Relaxed structures: InGaAsSb

In InGaAsSb, one Ga atom in 8 was replaced by Al or Sn. All runs used one cell of 32 atoms, in which the atoms and the lattice relaxed.

Al substituting for Ga in InGaAsSb (Pmm2), 1 in 8, relaxed in PBEsol (VASP):
{"group": "Fmm2", "cell": {"a": 17.133, "b": 17.302, "c": 12.268}, "sites": [["Al", "4a", 0, 0, 0.0103], ["As", "8d", 0.1248, 0, 0.6167], ["As", "8d", 0.1257, 0, 0.1165], ["As", "16e", 0.1249, 0.25, 0.6163], ["Ga", "4a", 0, 0, 0.5079], ["Ga", "8b", 0.25, 0.25, 0.008], ["Ga", "8c", 0, 0.2498, 0.5073], ["Ga", "8d", 0.2494, 0, 0.5075], ["In", "16e", 0.1249, 0.1252, 0.7408], ["In", "16e", 0.1251, 0.1251, 0.2408], ["Sb", "8c", 0, 0.1248, 0.3847], ["Sb", "8c", 0, 0.125, 0.8848], ["Sb", "16e", 0.25, 0.1252, 0.8848]]}

Sn substituting for Ga in InGaAsSb (Pmm2), 1 in 8, relaxed in PBEsol (VASP):
{"group": "Fmm2", "cell": {"a": 17.288, "b": 17.456, "c": 12.276}, "sites": [["As", "8c", 0, 0.1232, 0.3847], ["As", "8c", 0, 0.1338, 0.8782], ["As", "16e", 0.2497, 0.1254, 0.3851], ["Ga", "4a", 0, 0, 0.4915], ["Ga", "8b", 0.25, 0.25, 0.4911], ["Ga", "8c", 0, 0.2458, 0.4921], ["Ga", "8d", 0.2472, 0, 0.4891], ["In", "16e", 0.1248, 0.1272, 0.2602], ["In", "16e", 0.1272, 0.1259, 0.7566], ["Sb", "8d", 0.1241, 0, 0.6171], ["Sb", "8d", 0.1324, 0, 0.123], ["Sb", "16e", 0.1252, 0.2498, 0.1152], ["Sn", "4a", 0, 0, 0.9894]]}
